Relaxed structures: W4Se7Te

One point defect at a time was put into W4Se7Te: Se vacancy (site 3 of 7); Se-on-W antisite (site 4 of 4). The perfect cell has 24 atoms. Its lattice was held, and the atoms relaxed.

A neutral Se vacancy (site 3 of 7) in W4Se7Te (Cm), 24-atom cell, relaxed in PBE+D3(BJ) (VASP):
23
Lattice="-1.1711 -3.3076 5.6014 1.1711 -3.3076 -5.6014 13.27 -1.6538 -0.1429" pbc="T T T"
W 10.925 -5.047 -4.616
Se 2.257 -3.306 -3.39
Se 8.895 -4.965 -3.046
Te 5.748 -3.307 -2.651
Se 12.134 -4.932 -2.38
W 10.317 -6.616 -1.766
W 10.309 -3.308 -1.671
W 3.481 -3.308 -1.167
Se 1.638 -4.963 -0.609
Se 1.641 -1.651 -0.61
Se 8.301 -6.616 -0.236
Se 4.944 -4.96 0.088
Se 4.943 -1.654 0.088
Se 11.539 -6.616 0.475
Se 11.647 -3.308 0.459
W 9.754 -4.877 0.985
W 2.905 -4.964 1.589
W 2.905 -1.65 1.589
Se 1.091 -3.308 2.21
Se 7.723 -4.958 2.556
Te 4.573 -3.307 2.933
Se 10.963 -4.991 3.221
W 2.316 -3.307 4.433

A neutral Se-on-W antisite (site 4 of 4) in W4Se7Te (Cm), 24-atom cell, relaxed in PBE+D3(BJ) (VASP):
24
Lattice="-1.1711 -3.3076 5.6014 1.1711 -3.3076 -5.6014 13.27 -1.6538 -0.1429" pbc="T T T"
W 10.932 -4.962 -4.514
Se 2.218 -3.348 -3.278
Se 8.886 -4.962 -3
Te 5.741 -3.246 -2.617
Se 12.161 -4.943 -2.305
W 10.339 -6.613 -1.719
W 10.321 -3.308 -1.71
W 3.459 -6.372 -1.096
W 3.458 -3.555 -1.095
Se 1.3 -4.964 -0.913
Se 1.721 -1.656 -0.554
Se 8.315 -6.63 -0.19
Se 5.45 -4.966 -0.175
Se 8.303 -3.291 -0.181
Se 4.808 -1.655 0.093
Se 11.591 -6.613 0.494
Se 11.6 -3.307 0.494
Se 2.868 -4.966 0.976
W 9.752 -4.958 1.072
W 2.846 -1.653 1.709
Se 1.053 -3.274 2.323
Se 7.728 -4.959 2.599
Te 4.576 -3.356 2.986
Se 10.985 -4.977 3.285
